Relaxed structures: LaTaN2O

In LaTaN2O, every La atom was replaced by Sc or Y. Each began in the structure of LaTaN2O, and the atoms and the lattice relaxed within its symmetry.

LaTaN2O (P4mm), unstable to distortion according to a learned potential, relaxed in PBEsol (ABINIT):
{"group": "P4mm", "cell": {"a": 4.037, "c": 4.097}, "sites": [["La", "1a", 0, 0, 0.0028], ["N", "2c", 0, 0.5, 0.3646], ["O", "1b", 0.5, 0.5, 0.901], ["Ta", "1b", 0.5, 0.5, 0.4381]]}

LaTaN2O (P4mm), unstable to distortion according to a learned potential, relaxed in r2SCAN (our DFT code):
{"group": "P4mm", "cell": {"a": 4.061, "c": 4.123}, "sites": [["La", "1a", 0, 0, 0.0006], ["N", "2c", 0, 0.5, 0.3672], ["O", "1b", 0.5, 0.5, 0.8989], ["Ta", "1b", 0.5, 0.5, 0.4373]]}

LaTaN2O (P4mm), unstable to distortion according to a learned potential, relaxed in LDA (VASP):
{"group": "P4mm", "cell": {"a": 4.02, "c": 4.075}, "sites": [["La", "1a", 0, 0, 0.0004], ["N", "2c", 0, 0.5, 0.3643], ["O", "1b", 0.5, 0.5, 0.9044], ["Ta", "1b", 0.5, 0.5, 0.4376]]}

LaTaN2O (P4mm), unstable to distortion according to a learned potential, relaxed in BEEF-vdW (VASP):
{"group": "P4mm", "cell": {"a": 4.079, "c": 4.192}, "sites": [["La", "1a", 0, 0, 0.0075], ["N", "2c", 0, 0.5, 0.3644], ["O", "1b", 0.5, 0.5, 0.8956], ["Ta", "1b", 0.5, 0.5, 0.4392]]}

LaTaN2O (P4mm), unstable to distortion according to a learned potential, relaxed in WC (SIESTA):
{"group": "P4mm", "cell": {"a": 4.057, "c": 4.085}, "sites": [["La", "1a", 0, 0, 0.9923], ["N", "2c", 0, 0.5, 0.3689], ["O", "1b", 0.5, 0.5, 0.9042], ["Ta", "1b", 0.5, 0.5, 0.4368]]}

ScTaN2O (P4mm), unstable to distortion according to a learned potential, relaxed in PBEsol (ABINIT):
{"group": "P4mm", "cell": {"a": 3.812, "c": 4.709}, "sites": [["N", "2c", 0, 0.5, 0.3203], ["O", "1b", 0.5, 0.5, 0.8477], ["Sc", "1a", 0, 0, 0.1243], ["Ta", "1b", 0.5, 0.5, 0.4585]]}

ScTaN2O (P4mm), unstable to distortion according to a learned potential, relaxed in r2SCAN (our DFT code):
{"group": "P4mm", "cell": {"a": 3.821, "c": 4.783}, "sites": [["N", "2c", 0, 0.5, 0.3213], ["O", "1b", 0.5, 0.5, 0.8434], ["Sc", "1a", 0, 0, 0.1255], ["Ta", "1b", 0.5, 0.5, 0.4595]]}

ScTaN2O (P4mm), unstable to distortion according to a learned potential, relaxed in LDA (VASP):
{"group": "P4mm", "cell": {"a": 3.814, "c": 4.54}, "sites": [["N", "2c", 0, 0.5, 0.319], ["O", "1b", 0.5, 0.5, 0.8611], ["Sc", "1a", 0, 0, 0.1174], ["Ta", "1b", 0.5, 0.5, 0.4546]]}

ScTaN2O (P4mm), unstable to distortion according to a learned potential, relaxed in BEEF-vdW (VASP):
{"group": "P4mm", "cell": {"a": 3.838, "c": 4.904}, "sites": [["N", "2c", 0, 0.5, 0.3217], ["O", "1b", 0.5, 0.5, 0.8387], ["Sc", "1a", 0, 0, 0.1278], ["Ta", "1b", 0.5, 0.5, 0.4611]]}

ScTaN2O (P4mm), unstable to distortion according to a learned potential, relaxed in WC (SIESTA):
{"group": "P4mm", "cell": {"a": 3.82, "c": 4.713}, "sites": [["N", "2c", 0, 0.5, 0.3199], ["O", "1b", 0.5, 0.5, 0.8506], ["Sc", "1a", 0, 0, 0.1213], ["Ta", "1b", 0.5, 0.5, 0.4594]]}

YTaN2O (P4mm), unstable to distortion according to a learned potential, relaxed in PBEsol (ABINIT) (doubtful: it relaxed to a cell whose proportions differ from the given one's by over 8%):
{"group": "P4mm", "cell": {"a": 3.951, "c": 4.246}, "sites": [["N", "2c", 0, 0.5, 0.3409], ["O", "1b", 0.5, 0.5, 0.8843], ["Ta", "1b", 0.5, 0.5, 0.4447], ["Y", "1a", 0, 0, 0.0603]]}

YTaN2O (P4mm), unstable to distortion according to a learned potential, relaxed in r2SCAN (our DFT code):
{"group": "P4mm", "cell": {"a": 3.947, "c": 4.366}, "sites": [["N", "2c", 0, 0.5, 0.3404], ["O", "1b", 0.5, 0.5, 0.8764], ["Ta", "1b", 0.5, 0.5, 0.449], ["Y", "1a", 0, 0, 0.0648]]}

YTaN2O (P4mm), unstable to distortion according to a learned potential, relaxed in LDA (VASP) (doubtful: it relaxed to a cell whose proportions differ from the given one's by over 8%):
{"group": "P4mm", "cell": {"a": 3.942, "c": 4.179}, "sites": [["N", "2c", 0, 0.5, 0.3407], ["O", "1b", 0.5, 0.5, 0.8912], ["Ta", "1b", 0.5, 0.5, 0.4423], ["Y", "1a", 0, 0, 0.0563]]}

YTaN2O (P4mm), unstable to distortion according to a learned potential, relaxed in BEEF-vdW (VASP):
{"group": "P4mm", "cell": {"a": 3.909, "c": 4.756}, "sites": [["N", "2c", 0, 0.5, 0.336], ["O", "1b", 0.5, 0.5, 0.8553], ["Ta", "1b", 0.5, 0.5, 0.4605], ["Y", "1a", 0, 0, 0.0834]]}

YTaN2O (P4mm), unstable to distortion according to a learned potential, relaxed in WC (SIESTA) (doubtful: it relaxed to a cell whose proportions differ from the given one's by over 8%):
{"group": "P4mm", "cell": {"a": 3.969, "c": 4.222}, "sites": [["N", "2c", 0, 0.5, 0.3417], ["O", "1b", 0.5, 0.5, 0.888], ["Ta", "1b", 0.5, 0.5, 0.4435], ["Y", "1a", 0, 0, 0.0563]]}

YTaN2O (P4mm), held on the lattice of LaTaN2O, relaxed in HSE06 (our DFT code):
{"group": "P4mm", "cell": {"a": 4.052, "c": 4.122}, "sites": [["N", "2c", 0, 0.5, 0.3456], ["O", "1b", 0.5, 0.5, 0.8845], ["Ta", "1b", 0.5, 0.5, 0.4324], ["Y", "1a", 0, 0, 0.0629]]}

YTaN2O (P4mm), held on the lattice of LaTaN2O, relaxed in PBEsol (ABINIT):
{"group": "P4mm", "cell": {"a": 4.037, "c": 4.097}, "sites": [["N", "2c", 0, 0.5, 0.3451], ["O", "1b", 0.5, 0.5, 0.8886], ["Ta", "1b", 0.5, 0.5, 0.4329], ["Y", "1a", 0, 0, 0.0594]]}

YTaN2O (P4mm), held on the lattice of LaTaN2O, relaxed in r2SCAN (our DFT code):
{"group": "P4mm", "cell": {"a": 4.061, "c": 4.123}, "sites": [["N", "2c", 0, 0.5, 0.3465], ["O", "1b", 0.5, 0.5, 0.8861], ["Ta", "1b", 0.5, 0.5, 0.4325], ["Y", "1a", 0, 0, 0.0595]]}

YTaN2O (P4mm), held on the lattice of LaTaN2O, relaxed in LDA (VASP):
{"group": "P4mm", "cell": {"a": 4.02, "c": 4.075}, "sites": [["N", "2c", 0, 0.5, 0.3442], ["O", "1b", 0.5, 0.5, 0.8923], ["Ta", "1b", 0.5, 0.5, 0.4322], ["Y", "1a", 0, 0, 0.0582]]}

YTaN2O (P4mm), held on the lattice of LaTaN2O, relaxed in BEEF-vdW (VASP):
{"group": "P4mm", "cell": {"a": 4.079, "c": 4.194}, "sites": [["N", "2c", 0, 0.5, 0.3446], ["O", "1b", 0.5, 0.5, 0.8825], ["Ta", "1b", 0.5, 0.5, 0.434], ["Y", "1a", 0, 0, 0.0653]]}

YTaN2O (P4mm), held on the lattice of LaTaN2O, relaxed in WC (SIESTA):
{"group": "P4mm", "cell": {"a": 4.057, "c": 4.086}, "sites": [["N", "2c", 0, 0.5, 0.3462], ["O", "1b", 0.5, 0.5, 0.8911], ["Ta", "1b", 0.5, 0.5, 0.4316], ["Y", "1a", 0, 0, 0.056]]}
